Monoclinic HfZr7N8 from first principles

The starting structure is that of ZrN (Fm-3m), with 1/8 of the Zr replaced by Hf in one ordered arrangement.

How was it computed?
We optimised the atoms and lattice with plane-wave PBE, keeping the symmetry. For comparison we relaxed it with the machine-learned potential PET-MAD-S 1.6 and r2SCAN.

Computing times, on virtual CPUs of a shared Intel Xeon (Granite Rapids) server
Method | k-points | One run
PBE | 6×6×6 | 2.7 min on 1 CPU
r2SCAN | 6×6×6 | 1.9 min on 1 CPU
PET-MAD-S 1.6 | n/a | under 1 s on 1 CPU
One run is the wall time to compute the 16-atom cell from scratch, at fixed geometry with those k-points, plus any analysis of its bands, orbitals and charges, which differs between methods.

The density of states is a broadened average over interpolated bands, and can be 20% or more from the value at the Fermi level itself. The k-mesh alone can make changes of about 3% in the density of states, so its trend here is hardly resolved.

Where are the atoms?
The crystal is monoclinic (C2/m). Its primitive cell in extended XYZ format, in Å:
16
Lattice="5.6222 -3.248 -0.0001 5.6222 3.248 -0.0001 -1.8741 0 5.2918" pbc="T T T"
N 5.596 0 3.983
N 2.823 1.599 3.984
N 0.003 0 3.971
N 2.823 -1.599 3.984
N 6.548 1.599 1.307
N 9.368 0 1.321
N 6.548 -1.599 1.307
N 3.774 0 1.309
Zr 1.869 0 2.633
Zr 4.685 -1.632 2.646
Zr 7.501 0 2.658
Zr 4.685 1.632 2.646
Zr 2.811 1.624 0
Zr 2.811 -1.624 0
Zr 0 0 0
Hf 5.622 0 0

What is known of its stability?
At 0 K, PET-MAD-S 1.6 finds no imaginary vibration at the zone centre.

What does the calculation predict?
Method | Formation energy (eV/atom) | Bulk modulus (GPa) | Density of states within 0.4 eV of E_F (states/eV per atom)
PBE | −1.727 | n/a | 0.32
PET-MAD-S 1.6 | −1.972 | 208 | n/a
r2SCAN | −1.941 | n/a | 0.30